Relaxed structures: V2W2CN3

One point defect at a time was put into V2W2CN3: N vacancy (next to 4 V and 2 W); V vacancy; W vacancy. The perfect cell has 24 atoms. Its lattice was held, and the atoms relaxed.

V2W2CN3 (Fmm2), relaxed in r2SCAN:
{"group": "Fmm2", "cell": {"a": 5.487, "b": 5.656, "c": 9.743}, "sites": [["C", "4a", 0, 0, 0.3376], ["N", "4a", 0, 0, 0.8353], ["N", "8c", 0, 0.2476, 0.5808], ["V", "8d", 0.2492, 0, 0.5008], ["W", "8b", 0.25, 0.25, 0.2486]]}

V2W2CN3 (Fmm2), relaxed in PBEsol:
{"group": "Fmm2", "cell": {"a": 5.464, "b": 5.626, "c": 9.691}, "sites": [["C", "4a", 0, 0, 0.338], ["N", "4a", 0, 0, 0.8359], ["N", "8c", 0, 0.2476, 0.5801], ["V", "8d", 0.2498, 0, 0.501], ["W", "8b", 0.25, 0.25, 0.2486]]}

A neutral N vacancy (next to 4 V and 2 W) in V2W2CN3 (Fmm2), 24-atom cell, spin-polarized, relaxed in r2SCAN:
23
Lattice="-2.828 0 4.8714 -2.828 0 -4.8714 -2.828 -8.2298 0" pbc="T T T"
N -2.835 -0.014 -3.257
W -4.237 -6.842 -2.431
W -4.237 -4.131 -2.431
W -4.243 -1.38 -2.416
N -4.255 -8.198 -0.785
N -4.255 -2.775 -0.785
N -1.398 -2.72 -0.788
N -4.226 -0.024 -0.788
V -5.678 -6.887 0
V -2.806 -6.885 -0.007
V -5.678 -4.087 0
V -2.806 -4.088 -0.007
V -5.656 -1.377 -0.002
V -2.828 -1.367 -0.002
N -5.65 -5.487 1.579
C -2.84 -5.487 1.553
C -5.652 -2.731 1.591
N -2.835 -2.73 1.615
C -2.824 -0.012 1.591
W -4.24 -6.857 2.441
W -4.24 -4.116 2.441
W -4.243 -1.363 2.455
N -4.26 -5.487 4.085

A neutral N vacancy (next to 4 V and 2 W) in V2W2CN3 (Fmm2), 24-atom cell, spin-polarized, relaxed in PBEsol:
23
Lattice="-2.8131 0 4.8456 -2.8131 0 -4.8456 -2.8131 -8.1958 0" pbc="T T T"
N -2.816 -0.013 -3.249
W -4.212 -6.819 -2.408
W -4.212 -4.109 -2.408
W -4.222 -1.374 -2.402
N -4.234 -8.166 -0.773
N -4.234 -2.762 -0.773
N -1.391 -2.722 -0.774
N -4.204 -0.01 -0.774
V -5.649 -6.858 -0.002
V -2.793 -6.861 -0.014
V -5.649 -4.069 -0.002
V -2.793 -4.067 -0.014
V -5.627 -1.367 -0.002
V -2.814 -1.365 -0.002
C -2.822 -5.464 1.542
N -5.618 -5.464 1.569
C -5.627 -2.723 1.574
N -2.816 -2.719 1.597
C -2.814 -0.009 1.574
W -4.217 -6.828 2.428
W -4.217 -4.099 2.428
W -4.222 -1.358 2.443
N -4.237 -5.464 4.064

A neutral V vacancy in V2W2CN3 (Fmm2), 24-atom cell, relaxed in r2SCAN:
23
Lattice="-2.828 0 4.8714 -2.828 0 -4.8714 -2.828 -8.2298 0" pbc="T T T"
N -2.828 -0.053 -3.214
W -4.255 -6.852 -2.384
W -4.259 -4.117 -2.428
W -4.228 -1.371 -2.416
N -4.253 -5.41 -0.812
N -4.258 -2.739 -0.795
N -4.188 -0.074 -0.798
N -1.468 -0.074 -0.798
V -5.656 -6.867 -0.015
V -2.828 -4.171 -0.019
V -5.656 -4.104 -0.037
V -2.828 -1.368 -0.027
V -5.656 -1.312 -0.002
C -5.656 -8.205 1.602
N -5.656 -5.51 1.611
C -2.828 -5.472 1.595
N -2.828 -2.751 1.597
C -5.656 -2.734 1.57
W -4.225 -4.117 2.443
W -4.229 -6.852 2.487
W -4.256 -1.371 2.456
N -4.231 -5.41 4.06
N -4.226 -2.739 4.076

A neutral V vacancy in V2W2CN3 (Fmm2), 24-atom cell, relaxed in PBEsol:
23
Lattice="-2.8131 0 4.8456 -2.8131 0 -4.8456 -2.8131 -8.1958 0" pbc="T T T"
N -2.813 -0.048 -3.205
W -4.233 -6.824 -2.37
W -4.236 -4.101 -2.416
W -4.205 -1.366 -2.404
N -4.232 -5.391 -0.799
N -4.235 -2.728 -0.785
N -4.164 -0.068 -0.787
N -1.462 -0.068 -0.787
V -5.626 -6.834 -0.015
V -5.626 -4.089 -0.037
V -2.813 -4.144 -0.021
V -2.813 -1.366 -0.026
V -5.626 -1.305 -0.003
C -5.626 -8.171 1.588
N -5.626 -5.489 1.597
C -2.813 -5.457 1.58
C -5.626 -2.724 1.557
N -2.813 -2.74 1.581
W -4.203 -4.101 2.43
W -4.234 -1.366 2.442
W -4.207 -6.824 2.475
N -4.207 -5.391 4.047
N -4.204 -2.728 4.06

A neutral W vacancy in V2W2CN3 (Fmm2), 24-atom cell, spin-polarized, relaxed in r2SCAN:
23
Lattice="-2.828 0 4.8714 -2.828 0 -4.8714 -2.828 -8.2298 0" pbc="T T T"
N -2.892 -0.054 -3.282
W -4.231 -4.222 -2.418
W -4.248 -1.39 -2.437
N -7.054 -8.198 -0.817
N -4.258 -2.77 -0.782
N -1.398 -2.716 -0.782
N -4.224 -5.421 -0.728
N -1.432 -0.066 -0.728
V -5.606 -6.868 -0.019
V -2.878 -6.849 -0.019
V -5.621 -4.111 0.009
V -2.853 -4.123 0.008
V -5.691 -1.376 0.009
V -2.803 -1.364 0.008
C -2.865 -5.463 1.573
N -5.592 -5.433 1.589
C -5.656 -2.743 1.598
N -2.828 -2.743 1.614
C -2.791 -0.024 1.573
W -4.242 -6.858 2.38
W -4.236 -4.096 2.435
W -4.253 -1.265 2.454
N -4.258 -5.518 4.054

A neutral W vacancy in V2W2CN3 (Fmm2), 24-atom cell, spin-polarized, relaxed in PBEsol:
23
Lattice="-2.8131 0 4.8456 -2.8131 0 -4.8456 -2.8131 -8.1958 0" pbc="T T T"
N -2.875 -0.052 -3.27
W -4.202 -4.201 -2.409
W -4.232 -1.379 -2.423
N -7.023 -8.162 -0.794
N -7.042 -5.498 -0.794
N -4.234 -2.756 -0.777
N -1.392 -2.707 -0.777
N -4.192 -5.406 -0.726
N -1.434 -0.058 -0.726
V -5.575 -6.845 -0.018
V -2.865 -6.814 -0.018
V -5.592 -4.098 0.006
V -2.829 -4.104 0.005
V -5.66 -1.366 0.006
V -2.797 -1.36 0.005
C -2.837 -5.456 1.555
N -5.564 -5.412 1.575
C -5.626 -2.732 1.585
N -2.813 -2.732 1.6
C -2.789 -0.008 1.555
W -4.22 -6.83 2.392
W -4.207 -4.085 2.423
W -4.237 -1.263 2.436
